C2Si3O10 (C2)

This crystal was derived from Ge2Si3O10 (Imm2; itself made from SiO2 by substitution) by replacing Ge by C.

How was it computed?
Structure relaxed by r2SCAN in the program VASP. Also run on that structure: the hybrid HSE06@PBE (GPAW). Relaxed separately: PBE (VASP).

Computing times, on virtual CPUs of a shared server
Method | k-points | One run
r2SCAN (VASP) | 5×5×5 | not given
PBE (VASP) | 5×5×5 | not given
HSE06@PBE (GPAW) | 3×3×3 | 5.7 min on 4 CPUs
One run is the wall time to compute the 15-atom cell from scratch, at fixed geometry with those k-points, plus any analysis of its bands, orbitals and charges, which differs between methods.

The formation energy's elemental references include diamond-cubic C.

Where are the atoms?
data_C2Si3O10
_symmetry_space_group_name_H-M 'C2'
_symmetry_Int_Tables_number 5
_cell_length_a 8.922
_cell_length_b 10.945
_cell_length_c 6.271
_cell_angle_alpha 90
_cell_angle_beta 132.84
_cell_angle_gamma 90
loop_
_atom_site_label
_atom_site_fract_x
_atom_site_fract_y
_atom_site_fract_z
O1 0.1701 0.9186 0.2711
O2 0.3901 0.6013 0.0615
O3 0 0.2798 0
O4 0 0.7102 0
O5 0.1712 0.1997 0.4495
O6 0.1429 0.2896 0.8228
Si1 0 0.0068 0
Si2 0.2171 0.7766 0.2554
C1 0.0228 0.2158 0.8291

Si has 4 O at 1.62 to 1.64 Å; C has 4 O at 1.36 to 1.41 Å.

What does the calculation predict?
Property | Method and value
Band gap (eV) | r2SCAN gives 6.65, HSE06@PBE gives 7.78, PBE gives 5.70
Formation energy (eV/atom) | r2SCAN gives −2.162, PBE gives −2.007
Volume per atom (Å³) | r2SCAN gives 14.97, PBE gives 15.47
Harmonic-mean electron mass (m_e) | r2SCAN gives 0.648, PBE gives 0.658

In r2SCAN the gap is indirect; the valence edge is mainly O p; the conduction edge is mainly O s and Si s. mBJ in the program VASP has no result, as it failed a test of convergence.

What is known of its stability?
At 0 K, the machine-learned potential MACE-MPA-0 finds no imaginary vibration at the zone centre.